Relaxed structures: LiMg2

Films of LiMg2 with (10-10) faces were cut to different thicknesses. Each has the bulk's composition, and bare surfaces. The in-plane lattice was held at the bulk's, and all atoms relaxed.

LiMg2 (P-3m1), relaxed in PBEsol (VASP):
{"group": "P-3m1", "cell": {"a": 3.148, "c": 15.141}, "sites": [["Li", "2d", "1/3", "2/3", 0.5804], ["Mg", "2d", "1/3", "2/3", 0.2575], ["Mg", "2d", "1/3", "2/3", 0.9138]]}

The (10-10) surface of LiMg2 (P-3m1), 5.5 Å film, relaxed in PBEsol (VASP):
12
Lattice="3.1478 0 0 0 15.1408 0 0 0 16.6348" pbc="T T F"
Mg 1.574 1.271 6.592
Li 1.574 6.389 6.555
Mg 1.574 11.283 6.681
Mg 0 3.811 7.265
Mg 0 13.851 7.317
Li 0 8.856 7.611
Li 0 6.285 9.024
Mg 0 1.289 9.318
Mg 0 11.33 9.369
Mg 1.574 3.857 9.954
Mg 1.574 13.87 10.043
Li 1.574 8.752 10.08

The (10-10) surface of LiMg2 (P-3m1), 8.2 Å film, relaxed in PBEsol (VASP):
18
Lattice="3.1478 0 0 0 15.1408 0 0 0 19.3608" pbc="T T F"
Li 1.574 6.359 6.615
Mg 1.574 11.205 6.583
Mg 1.574 1.275 6.674
Mg 0 13.811 7.226
Mg 0 3.856 7.348
Li 0 8.825 7.567
Li 0 6.323 9.149
Mg 0 11.274 9.279
Mg 0 1.299 9.375
Mg 1.574 13.841 9.986
Mg 1.574 3.866 10.082
Li 1.574 8.818 10.212
Li 1.574 6.316 11.794
Mg 1.574 11.285 12.013
Mg 1.574 1.33 12.135
Li 0 8.782 12.746
Mg 0 13.866 12.687
Mg 0 3.936 12.778

The (10-10) surface of LiMg2 (P-3m1), 10.9 Å film, relaxed in PBEsol (VASP):
24
Lattice="3.1478 0 0 0 15.1408 0 0 0 22.0869" pbc="T T F"
Mg 1.574 11.222 6.542
Mg 1.574 1.281 6.551
Li 1.574 6.337 6.62
Mg 0 3.827 7.336
Mg 0 13.836 7.269
Li 0 8.837 7.532
Li 0 6.314 9.172
Mg 0 1.281 9.279
Mg 0 11.279 9.263
Mg 1.574 13.841 10.036
Mg 1.574 3.856 10.096
Li 1.574 8.819 10.179
Li 1.574 6.322 11.908
Mg 1.574 11.285 11.991
Mg 1.574 1.3 12.051
Mg 0 3.862 12.824
Mg 0 13.859 12.808
Li 0 8.827 12.915
Li 0 6.304 14.555
Mg 0 1.304 14.818
Mg 0 11.314 14.751
Mg 1.574 3.919 15.545
Li 1.574 8.804 15.467
Mg 1.574 13.86 15.536
